Relaxed structures: HfS2

In HfS2, one Hf atom in 9 was replaced by Zn, Ga or Rh. All runs used one cell of 27 atoms, in which the atoms and the lattice relaxed.

Zn substituting for Hf in HfS2 (P-3m1), 1 in 9, spin-polarized, relaxed in r2SCAN+D3(BJ) (our DFT code):
{"group": "R-3m", "cell": {"a": 10.881, "c": 17.131}, "sites": [["Hf", "6c", 0, 0, 0.3324], ["Hf", "18f", 0, 0.3305, 0], ["S", "18h", 0.1107, 0.5553, 0.5835], ["S", "18h", 0.1108, 0.2216, 0.5829], ["S", "18h", 0.1109, 0.5555, 0.9167], ["Zn", "3a", 0, 0, 0]]}

Zn substituting for Hf in HfS2 (P-3m1), 1 in 9, spin-polarized, relaxed in rVV10 (our DFT code):
{"group": "R-3m", "cell": {"a": 11.008, "c": 17.166}, "sites": [["Hf", "6c", 0, 0, 0.3322], ["Hf", "18f", 0, 0.3305, 0], ["S", "18h", 0.1092, 0.5546, 0.5822], ["S", "18h", 0.1108, 0.2215, 0.5821], ["S", "18h", 0.1109, 0.5555, 0.9158], ["Zn", "3a", 0, 0, 0]]}

Zn substituting for Hf in HfS2 (P-3m1), 1 in 9, spin-polarized, relaxed in r2SCAN+D3(BJ)-ATM (our DFT code):
{"group": "R-3m", "cell": {"a": 10.894, "c": 17.243}, "sites": [["Hf", "6c", 0, 0, 0.3324], ["Hf", "18f", 0, 0.3304, 0], ["S", "18h", 0.1106, 0.5553, 0.5841], ["S", "18h", 0.1108, 0.2216, 0.5834], ["S", "18h", 0.1109, 0.5555, 0.9173], ["Zn", "3a", 0, 0, 0]]}

Ga substituting for Hf in HfS2 (P-3m1), 1 in 9, relaxed in r2SCAN+D3(BJ) (our DFT code):
{"group": "R-3m", "cell": {"a": 10.874, "c": 17.263}, "sites": [["Ga", "3a", 0, 0, 0], ["Hf", "6c", 0, 0, 0.332], ["Hf", "18f", 0, 0.3307, 0], ["S", "18h", 0.1089, 0.2179, 0.9186], ["S", "18h", 0.1104, 0.5552, 0.9169], ["S", "18h", 0.1107, 0.2213, 0.5837]]}

Ga substituting for Hf in HfS2 (P-3m1), 1 in 9, relaxed in rVV10 (our DFT code):
{"group": "R-3m", "cell": {"a": 11.002, "c": 17.258}, "sites": [["Ga", "3a", 0, 0, 0], ["Hf", "6c", 0, 0, 0.3321], ["Hf", "18f", 0, 0.331, 0], ["S", "18h", 0.1099, 0.2198, 0.9171], ["S", "18h", 0.1106, 0.5553, 0.9159], ["S", "18h", 0.1106, 0.2213, 0.5826]]}

Ga substituting for Hf in HfS2 (P-3m1), 1 in 9, relaxed in r2SCAN+D3(BJ)-ATM (our DFT code):
{"group": "R-3m", "cell": {"a": 10.885, "c": 17.366}, "sites": [["Ga", "3a", 0, 0, 0], ["Hf", "6c", 0, 0, 0.332], ["Hf", "18f", 0, 0.3307, 0], ["S", "18h", 0.109, 0.2179, 0.9191], ["S", "18h", 0.1104, 0.5552, 0.9174], ["S", "18h", 0.1106, 0.2213, 0.5842]]}

Ga substituting for Hf in HfS2 (P-3m1), 1 in 9, relaxed in HSE06+D3(BJ) (VASP):
{"group": "R-3m", "cell": {"a": 10.732, "c": 16.64}, "sites": [["Ga", "3a", 0, 0, 0], ["Hf", "6c", 0, 0, 0.3317], ["Hf", "18f", 0, 0.3304, 0], ["S", "18h", 0.1091, 0.2181, 0.9153], ["S", "18h", 0.1101, 0.5551, 0.9139], ["S", "18h", 0.1105, 0.221, 0.5805]]}

Rh substituting for Hf in HfS2 (P-3m1), 1 in 9, relaxed in r2SCAN+D3(BJ) (our DFT code):
{"group": "R-3m", "cell": {"a": 10.793, "c": 17.294}, "sites": [["Hf", "6c", 0, 0, 0.3318], ["Hf", "18f", 0, 0.3281, 0], ["Rh", "3a", 0, 0, 0], ["S", "18h", 0.1061, 0.2122, 0.9177], ["S", "18h", 0.1097, 0.5549, 0.917], ["S", "18h", 0.1111, 0.2222, 0.5832]]}

Rh substituting for Hf in HfS2 (P-3m1), 1 in 9, relaxed in rVV10 (our DFT code):
{"group": "R-3m", "cell": {"a": 10.914, "c": 17.286}, "sites": [["Hf", "6c", 0, 0, 0.3318], ["Hf", "18f", 0, 0.3279, 0], ["Rh", "3a", 0, 0, 0], ["S", "18h", 0.1067, 0.2135, 0.9161], ["S", "18h", 0.1098, 0.5549, 0.916], ["S", "18h", 0.111, 0.5555, 0.2488]]}

Rh substituting for Hf in HfS2 (P-3m1), 1 in 9, relaxed in vdW-DF3-opt1 (Quantum ESPRESSO):
{"group": "R-3m", "cell": {"a": 10.701, "c": 17.146}, "sites": [["Hf", "6c", 0, 0, 0.3321], ["Hf", "18f", 0, 0.3275, 0], ["Rh", "3a", 0, 0, 0], ["S", "18h", 0.1059, 0.2118, 0.9152], ["S", "18h", 0.1096, 0.5548, 0.9154], ["S", "18h", 0.1107, 0.5554, 0.2478]]}

Rh substituting for Hf in HfS2 (P-3m1), 1 in 9, relaxed in r2SCAN+D3(BJ)-ATM (our DFT code):
{"group": "R-3m", "cell": {"a": 10.802, "c": 17.424}, "sites": [["Hf", "6c", 0, 0, 0.3317], ["Hf", "18f", 0, 0.3281, 0], ["Rh", "3a", 0, 0, 0], ["S", "18h", 0.106, 0.212, 0.9184], ["S", "18h", 0.1097, 0.5548, 0.9175], ["S", "18h", 0.1111, 0.2221, 0.5839]]}

Rh substituting for Hf in HfS2 (P-3m1), 1 in 9, relaxed in HSE06+D3(BJ) (VASP):
{"group": "R-3m", "cell": {"a": 10.627, "c": 16.746}, "sites": [["Hf", "6c", 0, 0, 0.3316], ["Hf", "18f", 0, 0.3275, 0], ["Rh", "3a", 0, 0, 0], ["S", "18h", 0.1059, 0.2119, 0.9146], ["S", "18h", 0.1094, 0.5547, 0.9142], ["S", "18h", 0.1111, 0.2222, 0.5801]]}
